Computed properties of ScTaPd2Sn2 (R3m)

The starting structure is that of ZrNiSn (F-43m), with Zr replaced by equal parts of Sc and Ta and Ni replaced by Pd in one ordered arrangement.

Method
The geometry is from PBE (GPAW, 550 eV cutoff) under symmetry constraints. Values from the machine-learned potential MACE-MPA-0 follow a separate relaxation.

Computing times, on virtual CPUs of a shared server
Method | k-points | One run
PBE (GPAW) | 7×7×7 | 5 min on 2 CPUs
MACE-MPA-0 | n/a | under 1 s on 1 CPU
One run is the wall time to compute the 6-atom cell from scratch, at fixed geometry with those k-points, plus any analysis of its bands, orbitals and charges, which differs between methods.

Structure
Trigonal, R3m (No. 160, hexagonal axes), with a = 4.450 Å, c = 21.924 Å
Sc 3a (0, 0, 0.4997)
Pd 3a (0, 0, 0.1216), 3a (0, 0, 0.6284)
Sn 3a (0, 0, 0.7499), 3a (0, 0, 0.2497)
Ta 3a (0, 0, 0.0008)

Properties
Property | PBE | MACE-MPA-0
Band gap (eV) | 0.46 | n/a
Formation energy (eV/atom) | −0.563 | −0.512
Volume per atom (Å³) | 20.89 | 20.79
Bulk modulus (GPa) | 119 | 120
Harmonic-mean electron mass (m_e) | 0.770 | n/a
Shear modulus (GPa) | 53 | 39
Debye temperature from elasticity (K) | 295 | 255
Highest TO phonon at Γ (cm⁻¹) | 219 | 197

In PBE the gap is indirect; the valence edge is mainly Sc d and Ta d; the conduction edge is mainly Pd d and Ta d.

Stability
At 0 K, PBE finds no imaginary vibration at the zone centre.